Relaxed structures: Zn5S3SeTe

Films of Zn5S3SeTe with (010) faces were cut to different thicknesses. Each has the bulk's composition, and bare surfaces. Indices refer to the conventional cell of the ordered crystal (Imm2). On the tetragonal axes of the simpler crystal in which S and Se aren't told apart, (010) is of the type {100}. The in-plane lattice was held at the bulk's, and all atoms relaxed.

Zn5S3SeTe (Imm2), relaxed in r2SCAN (VASP):
{"group": "Imm2", "cell": {"a": 3.967, "b": 3.968, "c": 27.725}, "sites": [["S", "2a", 0, 0, 0.0406], ["S", "2a", 0, 0, 0.4484], ["S", "2a", 0, 0, 0.8561], ["Se", "2a", 0, 0, 0.2582], ["Te", "2a", 0, 0, 0.6468], ["Zn", "2b", 0, 0.5, 0.0869], ["Zn", "2b", 0, 0.5, 0.3098], ["Zn", "2b", 0, 0.5, 0.4944], ["Zn", "2b", 0, 0.5, 0.7065], ["Zn", "2b", 0, 0.5, 0.9024]]}

The (010) surface of Zn5S3SeTe (Imm2), 3.9 Å film, relaxed in r2SCAN (VASP):
20
Lattice="3.9672 0 0 0 27.7263 0 0 0 14.9719" pbc="T T F"
Te 0 17.95 5.706
Se 0 6.453 6.142
S 0 1.428 6.508
S 0 23.149 6.747
S 0 12.336 6.799
Zn 1.984 16.832 6.842
Zn 1.984 0.434 7.083
Zn 1.984 5.645 7.22
Zn 1.984 11.346 7.335
Zn 0 8.399 7.503
Zn 1.984 22.262 7.469
Zn 0 25.209 7.637
Zn 0 19.508 7.752
Zn 0 14.297 7.889
Zn 0 2.969 8.129
S 1.984 9.286 8.225
S 1.984 26.2 8.173
S 1.984 15.291 8.464
Se 1.984 20.316 8.83
Te 1.984 4.087 9.266

The (010) surface of Zn5S3SeTe (Imm2), 3.9 Å film, relaxed in PBEsol (VASP):
20
Lattice="3.9428 0 0 0 27.5989 0 0 0 14.9719" pbc="T T F"
Te 0 17.81 5.73
Se 0 6.423 6.156
S 0 1.407 6.429
S 0 12.314 6.761
S 0 23.074 6.754
Zn 1.971 16.731 6.914
Zn 1.971 0.43 7.054
Zn 1.971 5.606 7.242
Zn 1.971 11.32 7.311
Zn 0 8.381 7.493
Zn 1.971 22.18 7.479
Zn 0 19.406 7.73
Zn 0 25.12 7.661
Zn 0 14.229 7.917
Zn 0 2.932 8.058
S 1.971 9.274 8.218
S 1.971 26.113 8.211
S 1.971 15.206 8.543
Se 1.971 20.223 8.815
Te 1.971 4.011 9.241

The (010) surface of Zn5S3SeTe (Imm2), 5.9 Å film, relaxed in r2SCAN (VASP):
30
Lattice="3.9672 0 0 0 27.7263 0 0 0 16.9437" pbc="T T F"
Te 0 17.954 6.129
Se 0 7.187 6.313
S 0 12.436 6.448
S 0 23.573 6.45
S 0 1.075 6.455
Zn 1.984 5.981 6.828
Zn 1.984 0.049 6.912
Zn 1.984 11.412 6.912
Zn 1.984 16.6 6.901
Zn 1.984 22.531 6.886
Zn 0 2.259 8.472
Te 1.984 3.974 8.472
Zn 0 8.385 8.472
S 1.984 9.712 8.472
Zn 0 13.612 8.472
S 1.984 14.94 8.472
Zn 0 19.214 8.472
Se 1.984 20.704 8.472
Zn 0 24.761 8.472
S 1.984 26.077 8.472
Zn 1.984 0.049 10.032
Zn 1.984 11.412 10.032
Zn 1.984 16.6 10.043
Zn 1.984 5.981 10.115
Zn 1.984 22.531 10.058
S 0 1.075 10.489
S 0 12.436 10.496
S 0 23.573 10.494
Se 0 7.187 10.63
Te 0 17.954 10.815

The (010) surface of Zn5S3SeTe (Imm2), 5.9 Å film, relaxed in PBEsol (VASP):
30
Lattice="3.9428 0 0 0 27.5989 0 0 0 16.9437" pbc="T T F"
Te 0 17.875 6.143
Se 0 7.167 6.306
S 0 12.37 6.447
S 0 23.487 6.444
S 0 1.082 6.457
Zn 1.971 0.052 6.935
Zn 1.971 5.966 6.85
Zn 1.971 11.344 6.932
Zn 1.971 16.519 6.929
Zn 1.971 22.45 6.907
Zn 0 2.249 8.472
Te 1.971 3.956 8.472
Zn 0 8.323 8.472
S 1.971 9.641 8.472
Zn 0 13.526 8.472
S 1.971 14.846 8.472
Zn 0 19.121 8.472
Se 1.971 20.611 8.472
Zn 0 24.638 8.472
S 1.971 25.947 8.472
Zn 1.971 0.052 10.009
Zn 1.971 11.344 10.012
Zn 1.971 16.519 10.014
Zn 1.971 22.45 10.037
Zn 1.971 5.966 10.093
S 0 1.082 10.487
S 0 12.37 10.496
S 0 23.487 10.5
Se 0 7.167 10.637
Te 0 17.875 10.801

The (010) surface of Zn5S3SeTe (Imm2), 7.9 Å film, relaxed in r2SCAN (VASP):
40
Lattice="3.9672 0 0 0 27.7263 0 0 0 18.9156" pbc="T T F"
S 0 1.038 6.17
Se 0 7.407 6.223
Te 0 17.767 6.257
S 0 23.5 6.307
S 0 12.492 6.691
Zn 1.984 0.068 6.753
Zn 1.984 6.207 6.753
Zn 1.984 22.526 6.886
Zn 1.984 11.484 7.209
Zn 1.984 16.556 7.269
Zn 0 2.412 8.019
Te 1.984 4.085 8.216
Zn 0 24.833 8.187
S 1.984 26.124 8.309
Zn 0 8.461 8.418
Zn 0 19.309 8.368
Se 1.984 20.77 8.526
S 1.984 9.733 8.681
Zn 0 13.668 8.677
S 1.984 14.961 8.885
S 0 1.098 10.031
S 0 23.596 10.234
Zn 1.984 27.531 10.239
Se 0 6.907 10.39
Zn 1.984 5.446 10.548
Zn 1.984 22.324 10.498
S 0 12.261 10.607
Zn 1.984 10.97 10.728
Te 0 17.948 10.699
Zn 1.984 16.275 10.897
Zn 0 2.692 11.646
Zn 0 25.347 11.707
Zn 0 8.663 12.029
Zn 0 13.931 12.162
Zn 0 20.07 12.162
S 1.984 26.355 12.224
S 1.984 9.637 12.609
Te 1.984 3.903 12.659
S 1.984 14.901 12.745
Se 1.984 21.27 12.693

The (010) surface of Zn5S3SeTe (Imm2), 7.9 Å film, relaxed in PBEsol (VASP):
40
Lattice="3.9428 0 0 0 27.5989 0 0 0 18.9156" pbc="T T F"
S 0 1.076 6.169
Se 0 7.377 6.247
Te 0 17.676 6.246
S 0 23.404 6.296
S 0 12.429 6.723
Zn 1.971 0.11 6.777
Zn 1.971 6.171 6.794
Zn 1.971 22.433 6.897
Zn 1.971 11.429 7.277
Zn 1.971 16.481 7.289
Zn 0 2.402 8.037
Zn 0 24.717 8.179
Te 1.971 4.067 8.256
Zn 0 19.202 8.347
S 1.971 26.01 8.292
Zn 0 8.394 8.45
Se 1.971 20.658 8.507
S 1.971 9.668 8.719
Zn 0 13.596 8.702
S 1.971 14.889 8.895
S 0 1.089 10.021
S 0 23.468 10.196
Zn 1.971 27.395 10.214
Se 0 6.859 10.408
Zn 1.971 22.194 10.466
Zn 1.971 5.403 10.568
S 0 12.211 10.623
Zn 1.971 10.918 10.737
Te 0 17.866 10.659
Zn 1.971 16.202 10.879
Zn 0 2.681 11.627
Zn 0 25.229 11.639
Zn 0 8.633 12.018
Zn 0 13.91 12.138
Zn 0 19.971 12.121
S 1.971 26.229 12.192
S 1.971 9.604 12.62
Te 1.971 3.876 12.67
S 1.971 14.875 12.746
Se 1.971 21.177 12.668
